Relaxed structures: In2AlAs3

In In2AlAs3, a fraction x of the In atoms was replaced by Ga. Every composition used one cell of 12 atoms with 4 of these sites, and the atoms and the lattice relaxed.

In3GaAl2As6 (Pm), relaxed in PBEsol (GPAW):
{"group": "Pm", "cell": {"a": 7.195, "b": 4.161, "c": 10.181, "beta": 90.09}, "sites": [["Al", "1b", 0.4993, 0.5, 0.245], ["Al", "1b", 0.8312, 0.5, 0.9169], ["As", "1a", 0.3361, 0, 0.6825], ["As", "1a", 0.6523, 0, 0.3233], ["As", "1a", 0.9988, 0, 0.9865], ["As", "1b", 0.1804, 0.5, 0.3315], ["As", "1b", 0.5016, 0.5, 0.0015], ["As", "1b", 0.831, 0.5, 0.6758], ["Ga", "1a", 0.3361, 0, 0.9232], ["In", "1a", 0.6647, 0, 0.5808], ["In", "1a", 0.9996, 0, 0.2439], ["In", "1b", 0.1688, 0.5, 0.5891]]}

InGaAlAs3 (Pm), relaxed in r2SCAN (VASP):
{"group": "Pm", "cell": {"a": 7.127, "b": 4.112, "c": 10.06, "beta": 90.01}, "sites": [["Al", "1b", 0.5017, 0.5, 0.2514], ["Al", "1b", 0.8297, 0.5, 0.9101], ["As", "1a", 0.35, 0, 0.6803], ["As", "1a", 0.6511, 0, 0.3375], ["As", "1a", 0.9992, 0, 0.9808], ["As", "1b", 0.1797, 0.5, 0.3297], ["As", "1b", 0.5053, 0.5, 0.0056], ["As", "1b", 0.8168, 0.5, 0.6659], ["Ga", "1a", 0.3408, 0, 0.9233], ["Ga", "1a", 0.6635, 0, 0.583], ["In", "1a", 0.9947, 0, 0.2427], ["In", "1b", 0.1677, 0.5, 0.5895]]}

InGaAlAs3 (Pm), relaxed in PBEsol (GPAW):
{"group": "Pm", "cell": {"a": 7.121, "b": 4.114, "c": 10.057, "beta": 90.03}, "sites": [["Al", "1b", 0.5017, 0.5, 0.2513], ["Al", "1b", 0.8299, 0.5, 0.9108], ["As", "1a", 0.3484, 0, 0.6793], ["As", "1a", 0.652, 0, 0.3369], ["As", "1a", 0.999, 0, 0.9819], ["As", "1b", 0.1785, 0.5, 0.33], ["As", "1b", 0.5052, 0.5, 0.0054], ["As", "1b", 0.8181, 0.5, 0.6662], ["Ga", "1a", 0.3405, 0, 0.9232], ["Ga", "1a", 0.6641, 0, 0.5829], ["In", "1a", 0.9949, 0, 0.2429], ["In", "1b", 0.1675, 0.5, 0.5892]]}

InGa3Al2As6 (Pm), relaxed in r2SCAN (VASP):
{"group": "Pm", "cell": {"a": 7.037, "b": 4.062, "c": 9.944, "beta": 90.07}, "sites": [["Al", "1b", 0.502, 0.5, 0.7492], ["Al", "1b", 0.8321, 0.5, 0.084], ["As", "1a", 0.3477, 0, 0.3226], ["As", "1a", 0.6655, 0, 0.6656], ["As", "1a", 0.9987, 0, 0.0049], ["As", "1b", 0.1654, 0.5, 0.6809], ["As", "1b", 0.5042, 0.5, 0.9955], ["As", "1b", 0.8189, 0.5, 0.3301], ["Ga", "1a", 0.3376, 0, 0.0763], ["Ga", "1a", 0.6663, 0, 0.4166], ["Ga", "1a", 0.9958, 0, 0.7564], ["In", "1b", 0.1658, 0.5, 0.4179]]}

InGa3Al2As6 (Pm), relaxed in PBEsol (GPAW):
{"group": "Pm", "cell": {"a": 7.044, "b": 4.07, "c": 9.956, "beta": 90.04}, "sites": [["Al", "1b", 0.502, 0.5, 0.749], ["Al", "1b", 0.8318, 0.5, 0.0836], ["As", "1a", 0.3464, 0, 0.3236], ["As", "1a", 0.6655, 0, 0.6659], ["As", "1a", 0.9984, 0, 0.0049], ["As", "1b", 0.1657, 0.5, 0.6798], ["As", "1b", 0.5038, 0.5, 0.9956], ["As", "1b", 0.8203, 0.5, 0.3299], ["Ga", "1a", 0.3371, 0, 0.0768], ["Ga", "1a", 0.6669, 0, 0.4167], ["Ga", "1a", 0.9961, 0, 0.7562], ["In", "1b", 0.1659, 0.5, 0.4179]]}

Ga2AlAs3 (Pm), relaxed in PBEsol (GPAW):
{"group": "Pm", "cell": {"a": 6.962, "b": 4.027, "c": 9.845, "beta": 90.08}, "sites": [["Al", "1b", 0.5002, 0.5, 0.25], ["Al", "1b", 0.8335, 0.5, 0.9169], ["As", "1a", 0.3333, 0, 0.6666], ["As", "1a", 0.6657, 0, 0.3328], ["As", "1a", 0.9991, 0, 0.9996], ["As", "1b", 0.1675, 0.5, 0.3332], ["As", "1b", 0.5008, 0.5, 0.0003], ["As", "1b", 0.8333, 0.5, 0.6673], ["Ga", "1a", 0.3332, 0, 0.9167], ["Ga", "1a", 0.6669, 0, 0.5831], ["Ga", "1a", 0.9999, 0, 0.2503], ["Ga", "1b", 0.1663, 0.5, 0.5833]]}
